Computed properties of Sc2ZrGaC (P4/mmm)

This crystal was built from Sc2ZrGaN (P4/mmm) by replacing N by C.

How was it computed?
Structure relaxed by r2SCAN in our DFT code. Relaxed separately: PBEsol (our DFT code).

Computing times, on virtual CPUs of a shared AMD EPYC server
Method | k-points | One run
r2SCAN (our DFT code) | 9×9×9 | 32 s on 1 CPU
PBEsol (our DFT code) | 9×9×9 | 22 s on 1 CPU
r2SCAN+D3(BJ)-ATM (our DFT code) | 9×9×9 | 19 s on 1 CPU
SCAN+rVV10 (VASP) | 9×9×9 | not given
HSE06 (our DFT code) | 7×7×7 | 41 s on 2 CPUs
One run is the wall time to compute the 5-atom cell from scratch, at fixed geometry with those k-points, plus any analysis of its bands, orbitals and charges, which differs between methods.

The formation energy's elemental references include diamond-cubic C. The plasma energy is the unscreened one, from the bands' slopes on the Fermi surface, which was sampled on a fine grid of its own, and not on the k-mesh. It is not the plasmon's energy, which is shifted by transitions between bands. Among metals that have been measured, Drude fits to optical data mostly come within 10% of such values for simple and noble metals. They are up to about 40% lower for transition metals and their compounds, and lower still for strongly correlated ones. The mean over directions is a root mean square. The product ρλ of resistivity and mean free path follows from the Fermi surface alone, which was sampled on a fine grid of its own, and not on the k-mesh. It assumes one mean free path λ for all electrons, and gives neither ρ nor λ by itself. The smaller it is, the less resistivity a thin film's or wire's surfaces add. As a guide to real films it is rough: among metals that have been measured, fits to resistivity against thickness match it for some, and are larger for most, at times tenfold. The mean over directions is a harmonic one, and can be far from the value in any one direction: here the values in the basal plane and along c differ by a factor of up to 1.5.

Where are the atoms?
The crystal is tetragonal, P4/mmm (No. 123), with a = 4.442 Å, c = 4.523 Å. Its sites are C 1b (0, 0, 1/2); Sc 2e (0, 1/2, 1/2); Ga 1c (1/2, 1/2, 0); Zr 1a (0, 0, 0).

What does the calculation predict?
Property | Method and value
Formation energy (eV/atom) | r2SCAN gives −0.785, PBEsol gives −0.696
Volume per atom (Å³) | r2SCAN gives 17.85, PBEsol gives 17.41
Drude plasma energy (mean over directions), in eV | r2SCAN gives 3.19, PBEsol gives 3.15
Resistivity times mean free path, ρλ (mean over directions), in 10⁻¹⁶ Ω m² | r2SCAN gives 21.1, PBEsol gives 20.6

It has no band gap in r2SCAN, and the states at the Fermi level are mainly Sc d and Zr d. It has none in HSE06 either.

What is known of its stability?
At 0 K, PBEsol finds no imaginary vibration in a supercell of 135 atoms.